Tetragonal TaW2Co12 from first principles

TaW2Co12 was built from TaNi4 (I4/m) by replacing Ni by Co, then replacing 66.7% of the Ta by W in an ordered pattern.

How was it computed?
We optimised the atoms and lattice with plane-wave PBEsol in VASP, keeping the symmetry. We then ran r2SCAN (VASP) on the result. For comparison we relaxed it with the machine-learned potential PET-OMat-S.

Computing times, on virtual CPUs of a shared Intel Xeon server
Method | k-points | One run
PBEsol (VASP) | 7×7×7 | not given
r2SCAN (VASP) | 7×7×7 | not given
PET-OMat-S | n/a | under 1 s on 1 CPU
PBEsol+DMFT (w2dynamics) | 6×6×6 | 17 min on 8 CPUs
One run is the wall time to compute the 15-atom cell from scratch, at fixed geometry with those k-points, plus any analysis of its bands, orbitals and charges, which differs between methods. DMFT's k-points and times are for primitive cells, which can have fewer atoms, and one run covers its bands and all the iterations of its loop.

The density of states is a broadened average over interpolated bands, and can be 20% or more from the value at the Fermi level itself. The spins were started parallel, and another order may lie lower.

What does the calculation predict?
Formation energy (eV/atom): PBEsol gives −0.029, PET-OMat-S gives −0.007
Spin moment per atom (μB): PBEsol gives 0.69, r2SCAN gives 1.07
Volume per atom (Å³): PBEsol gives 11.25, PET-OMat-S gives 11.70
Bulk modulus (GPa): PET-OMat-S gives 203
Density of states within 0.4 eV of E_F (states/eV per atom): PBEsol gives 1.33, r2SCAN gives 0.84

It has no band gap in PBEsol, and the states at the Fermi level are mainly Co d. The force field EAM has no result, as it relaxes the crystal to another structure. Dynamical mean-field theory (PBEsol+DMFT in w2dynamics; U = 7.3 eV and J = 0.88 eV on Co d) describes the paramagnet at 600 K. Such results depend on U and J. The paramagnet is a Fermi liquid. It has a mass enhancement of 1.7 and no large unscreened d moment.

What is known of its stability?
At 0 K, PET-OMat-S finds no imaginary vibration at the zone centre.

Where are the atoms?
{"space_group": "I4/m (No. 87)", "abc_angstrom": [5.655, 5.655, 10.551], "angles": [90, 90, 90], "sites": [["Co", "16i", 0.31, 0.0978, 0.3319], ["Co", "8h", 0.3065, 0.0904, 0], ["W", "4e", 0, 0, 0.1673], ["Ta", "2b", 0, 0, 0.5]]}